Monoclinic Rb2PbHfSe4 from first principles

This crystal was derived from K2PbHfSe4 (P2/m) by replacing K by Rb.

Structure relaxed by PBEsol in the program VASP. Relaxed separately: the hybrid HSE06 (VASP), the machine-learned potential PET-OMat-S and r2SCAN (VASP).

Computing times, on virtual CPUs of a shared AMD EPYC server
Method | k-points | One run
PBEsol (VASP) | 4×6×3 | 2.1 min on 1 CPU
r2SCAN (VASP) | 4×6×3 | 3.5 min on 1 CPU
SCAN+rVV10 (VASP) | 4×6×3 | 2.2 min on 2 CPUs
HSE06 (VASP) | 2×4×2 | 3.5 min on 16 CPUs
PET-OMat-S | n/a | under 1 s on 1 CPU
One run is the wall time to compute the 8-atom cell from scratch, at fixed geometry with those k-points, plus any analysis of its bands, orbitals and charges, which differs between methods. Semilocal runs correct the energies, forces and stresses of HSE06 (VASP) for a coarse k-mesh, and a single run's time leaves them out.

Spin-orbit coupling is left out of the properties listed below, though the crystal holds Pb. The HSE06 k-mesh is coarse, which can put its gap about 0.05 eV off.

The crystal is monoclinic (P2/m). Its primitive cell in fractional coordinates:
a, b, c = 7.438, 4.086, 8.081 Å; α, β, γ = 90°, 106.07°, 90°
Rb 0 0 0
Rb 0.5 0.5 0
Se 0.2693 0 0.6977
Se 0.7307 0 0.3023
Se 0.297 0.5 0.3116
Se 0.703 0.5 0.6884
Hf 0.5 0 0.5
Pb 0 0.5 0.5

Rb has 6 Se at 3.27 to 3.56 Å; Hf has 6 Se at 2.65 to 2.74 Å; Pb has 6 Se at 2.99 to 3.01 Å.

At 0 K, PBEsol finds no imaginary vibration at the zone centre.

Property | PBEsol | HSE06 | PET-OMat-S | r2SCAN
Band gap (eV) | 0.49 | 1.24 | n/a | 0.87
Formation energy (eV/atom) | −1.111 | −1.249 | −1.119 | −1.322
Volume per atom (Å³) | 29.50 | 30.45 | 31.18 | 30.48
Bulk modulus (GPa) | 38 | n/a | 33 | 38
Harmonic-mean hole mass (m_e) | 0.34 | n/a | n/a | 0.39
Shear modulus (GPa) | 23 | n/a | 20 | 23
Debye temperature from elasticity (K) | 205 | n/a | 195 | 208
Highest TO phonon at Γ (cm⁻¹) | 180 | n/a | 174 | n/a

In PBEsol the gap is indirect; the valence edge is mainly Se p and Pb s; the conduction edge is mainly Hf d.